Relaxed structures: CdZn4S2Te3

Biaxial strain was applied to CdZn4S2Te3 in the (10-10) plane. Positive strain is tensile. Indices refer to the conventional cell of the ordered crystal (R3m). The atoms and the rest of the lattice relaxed, so that the only stress is the imposed one.

CdZn4S2Te3 (R3m), relaxed in r2SCAN+SOC:
{"group": "R3m", "cell": {"a": 4.198, "c": 51.25}, "sites": [["Cd", "3a", 0, 0, 0.0952], ["S", "3a", 0, 0, 0.7456], ["S", "3a", 0, 0, 0.9514], ["Te", "3a", 0, 0, 0.1503], ["Te", "3a", 0, 0, 0.3483], ["Te", "3a", 0, 0, 0.5537], ["Zn", "3a", 0, 0, 0.2968], ["Zn", "3a", 0, 0, 0.5025], ["Zn", "3a", 0, 0, 0.7003], ["Zn", "3a", 0, 0, 0.906]]}

CdZn4S2Te3 (R3m), -1.6% biaxial strain in the (10-10) plane, relaxed in HSE06:
{"group": "Cm", "cell": {"a": 7.4, "b": 4.148, "c": 17.1, "beta": 98.96}, "sites": [["Cd", "2a", 0.4071, 0.5, 0.7152], ["S", "2a", 0.0467, 0, 0.1449], ["S", "2a", 0.253, 0, 0.7617], ["Te", "2a", 0.1508, 0.5, 0.9545], ["Te", "2a", 0.3495, 0.5, 0.5493], ["Te", "2a", 0.4449, 0, 0.3388], ["Zn", "2a", 0.0003, 0.5, 0.4937], ["Zn", "2a", 0.0953, 0, 0.2827], ["Zn", "2a", 0.2007, 0.5, 0.1101], ["Zn", "2a", 0.3017, 0, 0.8991]]}

CdZn4S2Te3 (R3m), -1.6% biaxial strain in the (10-10) plane, relaxed in PBEsol:
{"group": "Cm", "cell": {"a": 7.314, "b": 4.097, "c": 16.89, "beta": 98.99}, "sites": [["Cd", "2a", 0.4074, 0.5, 0.7152], ["S", "2a", 0.0463, 0, 0.1445], ["S", "2a", 0.2531, 0, 0.762], ["Te", "2a", 0.1511, 0.5, 0.9549], ["Te", "2a", 0.3492, 0.5, 0.549], ["Te", "2a", 0.4444, 0, 0.3385], ["Zn", "2a", 0, 0.5, 0.4934], ["Zn", "2a", 0.095, 0, 0.2824], ["Zn", "2a", 0.2014, 0.5, 0.1107], ["Zn", "2a", 0.302, 0, 0.8994]]}

CdZn4S2Te3 (R3m), -1.6% biaxial strain in the (10-10) plane, relaxed in r2SCAN:
{"group": "Cm", "cell": {"a": 7.371, "b": 4.131, "c": 17.016, "beta": 98.99}, "sites": [["Cd", "2a", 0.4074, 0.5, 0.7152], ["S", "2a", 0.0466, 0, 0.1449], ["S", "2a", 0.2533, 0, 0.7625], ["Te", "2a", 0.151, 0.5, 0.9548], ["Te", "2a", 0.3492, 0.5, 0.5487], ["Te", "2a", 0.4446, 0, 0.3383], ["Zn", "2a", 0, 0.5, 0.4932], ["Zn", "2a", 0.0952, 0, 0.2825], ["Zn", "2a", 0.2008, 0.5, 0.1103], ["Zn", "2a", 0.3019, 0, 0.8996]]}

CdZn4S2Te3 (R3m), -0.8% biaxial strain in the (10-10) plane, relaxed in HSE06:
{"group": "Cm", "cell": {"a": 7.349, "b": 4.181, "c": 17.218, "beta": 98.51}, "sites": [["Cd", "2a", 0.4059, 0.5, 0.7148], ["S", "2a", 0.0477, 0, 0.1454], ["S", "2a", 0.2536, 0, 0.7621], ["Te", "2a", 0.1512, 0.5, 0.9548], ["Te", "2a", 0.3497, 0.5, 0.5494], ["Te", "2a", 0.4457, 0, 0.339], ["Zn", "2a", 0.0948, 0, 0.2825], ["Zn", "2a", 0.2019, 0.5, 0.1097], ["Zn", "2a", 0.3005, 0, 0.8989], ["Zn", "2a", 0.499, 0, 0.4934]]}

CdZn4S2Te3 (R3m), -0.8% biaxial strain in the (10-10) plane, relaxed in PBEsol:
{"group": "Cm", "cell": {"a": 7.262, "b": 4.13, "c": 17.006, "beta": 98.53}, "sites": [["Cd", "2a", 0.4061, 0.5, 0.7148], ["S", "2a", 0.0475, 0, 0.145], ["S", "2a", 0.2537, 0, 0.7624], ["Te", "2a", 0.1513, 0.5, 0.9551], ["Te", "2a", 0.3495, 0.5, 0.5491], ["Te", "2a", 0.4455, 0, 0.3388], ["Zn", "2a", 0.0946, 0, 0.2822], ["Zn", "2a", 0.2024, 0.5, 0.1103], ["Zn", "2a", 0.3007, 0, 0.8992], ["Zn", "2a", 0.4988, 0, 0.4931]]}

CdZn4S2Te3 (R3m), -0.8% biaxial strain in the (10-10) plane, relaxed in r2SCAN:
{"group": "Cm", "cell": {"a": 7.32, "b": 4.164, "c": 17.134, "beta": 98.53}, "sites": [["Cd", "2a", 0.094, 0, 0.2852], ["S", "2a", 0.2461, 0.5, 0.2371], ["S", "2a", 0.4523, 0.5, 0.8546], ["Te", "2a", 0.0545, 0.5, 0.6614], ["Te", "2a", 0.1505, 0, 0.4512], ["Te", "2a", 0.3487, 0, 0.045], ["Zn", "2a", 0.0012, 0.5, 0.5071], ["Zn", "2a", 0.1993, 0.5, 0.1006], ["Zn", "2a", 0.298, 0, 0.89], ["Zn", "2a", 0.4053, 0.5, 0.7177]]}

CdZn4S2Te3 (R3m), +0.8% biaxial strain in the (10-10) plane, relaxed in HSE06:
{"group": "Cm", "cell": {"a": 7.254, "b": 4.249, "c": 17.459, "beta": 97.65}, "sites": [["Cd", "2a", 0.0962, 0, 0.2858], ["S", "2a", 0.2453, 0.5, 0.2373], ["S", "2a", 0.4506, 0.5, 0.8538], ["Te", "2a", 0.053, 0.5, 0.6606], ["Te", "2a", 0.15, 0, 0.4503], ["Te", "2a", 0.3478, 0, 0.0449], ["Zn", "2a", 0.0035, 0.5, 0.5071], ["Zn", "2a", 0.2013, 0.5, 0.1016], ["Zn", "2a", 0.2957, 0, 0.8909], ["Zn", "2a", 0.4066, 0.5, 0.7178]]}

CdZn4S2Te3 (R3m), +0.8% biaxial strain in the (10-10) plane, relaxed in PBEsol:
{"group": "Cm", "cell": {"a": 7.163, "b": 4.197, "c": 17.242, "beta": 97.62}, "sites": [["Cd", "2a", 0.4037, 0.5, 0.7141], ["S", "2a", 0.0494, 0, 0.146], ["S", "2a", 0.2549, 0, 0.7632], ["Te", "2a", 0.1523, 0.5, 0.9554], ["Te", "2a", 0.35, 0.5, 0.5494], ["Te", "2a", 0.4471, 0, 0.3393], ["Zn", "2a", 0.0934, 0, 0.2819], ["Zn", "2a", 0.2042, 0.5, 0.1096], ["Zn", "2a", 0.2987, 0, 0.8986], ["Zn", "2a", 0.4964, 0, 0.4925]]}

CdZn4S2Te3 (R3m), +0.8% biaxial strain in the (10-10) plane, relaxed in r2SCAN:
{"group": "Cm", "cell": {"a": 7.223, "b": 4.231, "c": 17.372, "beta": 97.64}, "sites": [["Cd", "2a", 0.0963, 0, 0.2858], ["S", "2a", 0.245, 0.5, 0.2364], ["S", "2a", 0.4506, 0.5, 0.8538], ["Te", "2a", 0.0531, 0.5, 0.661], ["Te", "2a", 0.1502, 0, 0.4509], ["Te", "2a", 0.3477, 0, 0.0446], ["Zn", "2a", 0.0037, 0.5, 0.5077], ["Zn", "2a", 0.2011, 0.5, 0.1011], ["Zn", "2a", 0.2957, 0, 0.8907], ["Zn", "2a", 0.4067, 0.5, 0.718]]}

CdZn4S2Te3 (R3m), +1.6% biaxial strain in the (10-10) plane, relaxed in HSE06:
{"group": "Cm", "cell": {"a": 7.209, "b": 4.283, "c": 17.58, "beta": 97.24}, "sites": [["Cd", "2a", 0.0971, 0, 0.286], ["S", "2a", 0.2447, 0.5, 0.237], ["S", "2a", 0.45, 0.5, 0.8534], ["Te", "2a", 0.0525, 0.5, 0.6604], ["Te", "2a", 0.1498, 0, 0.4501], ["Te", "2a", 0.3472, 0, 0.0448], ["Zn", "2a", 0.0047, 0.5, 0.5074], ["Zn", "2a", 0.202, 0.5, 0.1018], ["Zn", "2a", 0.2947, 0, 0.8912], ["Zn", "2a", 0.4074, 0.5, 0.718]]}

CdZn4S2Te3 (R3m), +1.6% biaxial strain in the (10-10) plane, relaxed in PBEsol:
{"group": "Cm", "cell": {"a": 7.116, "b": 4.23, "c": 17.361, "beta": 97.17}, "sites": [["Cd", "2a", 0.0973, 0, 0.2861], ["S", "2a", 0.2445, 0.5, 0.2365], ["S", "2a", 0.4498, 0.5, 0.8536], ["Te", "2a", 0.0523, 0.5, 0.6605], ["Te", "2a", 0.1498, 0, 0.4504], ["Te", "2a", 0.3471, 0, 0.0444], ["Zn", "2a", 0.0048, 0.5, 0.5078], ["Zn", "2a", 0.2021, 0.5, 0.1016], ["Zn", "2a", 0.295, 0, 0.8907], ["Zn", "2a", 0.4074, 0.5, 0.7182]]}

CdZn4S2Te3 (R3m), +1.6% biaxial strain in the (10-10) plane, relaxed in r2SCAN:
{"group": "Cm", "cell": {"a": 7.177, "b": 4.265, "c": 17.492, "beta": 97.21}, "sites": [["Cd", "2a", 0.0974, 0, 0.2861], ["S", "2a", 0.2444, 0.5, 0.2361], ["S", "2a", 0.4499, 0.5, 0.8534], ["Te", "2a", 0.0526, 0.5, 0.6608], ["Te", "2a", 0.15, 0, 0.4508], ["Te", "2a", 0.3471, 0, 0.0445], ["Zn", "2a", 0.0048, 0.5, 0.5079], ["Zn", "2a", 0.2018, 0.5, 0.1013], ["Zn", "2a", 0.2946, 0, 0.891], ["Zn", "2a", 0.4074, 0.5, 0.7182]]}

CdZn4S2Te3 (R3m), +1.6% biaxial strain in the (10-10) plane, relaxed in r2SCAN+SOC:
{"group": "Cm", "cell": {"a": 7.177, "b": 4.265, "c": 17.494, "beta": 97.21}, "sites": [["Cd", "2a", 0.4027, 0.5, 0.714], ["S", "2a", 0.0501, 0, 0.1466], ["S", "2a", 0.2556, 0, 0.7639], ["Te", "2a", 0.153, 0.5, 0.9555], ["Te", "2a", 0.35, 0.5, 0.5493], ["Te", "2a", 0.4474, 0, 0.3392], ["Zn", "2a", 0.0926, 0, 0.2818], ["Zn", "2a", 0.2054, 0.5, 0.109], ["Zn", "2a", 0.2982, 0, 0.8987], ["Zn", "2a", 0.4952, 0, 0.4921]]}

CdZn4S2Te3 (R3m), +1.6% biaxial strain in the (10-10) plane, other dimensions held, relaxed in HSE06:
{"group": "Cm", "cell": {"a": 7.301, "b": 4.283, "c": 17.61, "beta": 97.94}, "sites": [["Cd", "2a", 0.0972, 0, 0.2858], ["S", "2a", 0.2457, 0.5, 0.2371], ["S", "2a", 0.4506, 0.5, 0.8534], ["Te", "2a", 0.0524, 0.5, 0.6606], ["Te", "2a", 0.1492, 0, 0.4503], ["Te", "2a", 0.3476, 0, 0.0451], ["Zn", "2a", 0.0033, 0.5, 0.5071], ["Zn", "2a", 0.2017, 0.5, 0.1017], ["Zn", "2a", 0.2955, 0, 0.8912], ["Zn", "2a", 0.4066, 0.5, 0.7177]]}

CdZn4S2Te3 (R3m), +1.6% biaxial strain in the (10-10) plane, other dimensions held, relaxed in PBEsol:
{"group": "Cm", "cell": {"a": 7.212, "b": 4.23, "c": 17.393, "beta": 97.94}, "sites": [["Cd", "2a", 0.0974, 0, 0.2858], ["S", "2a", 0.2456, 0.5, 0.2367], ["S", "2a", 0.4506, 0.5, 0.8536], ["Te", "2a", 0.0523, 0.5, 0.6607], ["Te", "2a", 0.1492, 0, 0.4507], ["Te", "2a", 0.3475, 0, 0.0448], ["Zn", "2a", 0.0034, 0.5, 0.5075], ["Zn", "2a", 0.2017, 0.5, 0.1015], ["Zn", "2a", 0.2958, 0, 0.8908], ["Zn", "2a", 0.4066, 0.5, 0.7179]]}

CdZn4S2Te3 (R3m), +1.6% biaxial strain in the (10-10) plane, other dimensions held, relaxed in r2SCAN:
{"group": "Cm", "cell": {"a": 7.271, "b": 4.265, "c": 17.523, "beta": 97.95}, "sites": [["Cd", "2a", 0.0975, 0, 0.2858], ["S", "2a", 0.2456, 0.5, 0.2363], ["S", "2a", 0.4506, 0.5, 0.8534], ["Te", "2a", 0.0525, 0.5, 0.661], ["Te", "2a", 0.1492, 0, 0.451], ["Te", "2a", 0.3476, 0, 0.0448], ["Zn", "2a", 0.0033, 0.5, 0.5076], ["Zn", "2a", 0.2016, 0.5, 0.1012], ["Zn", "2a", 0.2955, 0, 0.891], ["Zn", "2a", 0.4066, 0.5, 0.7179]]}
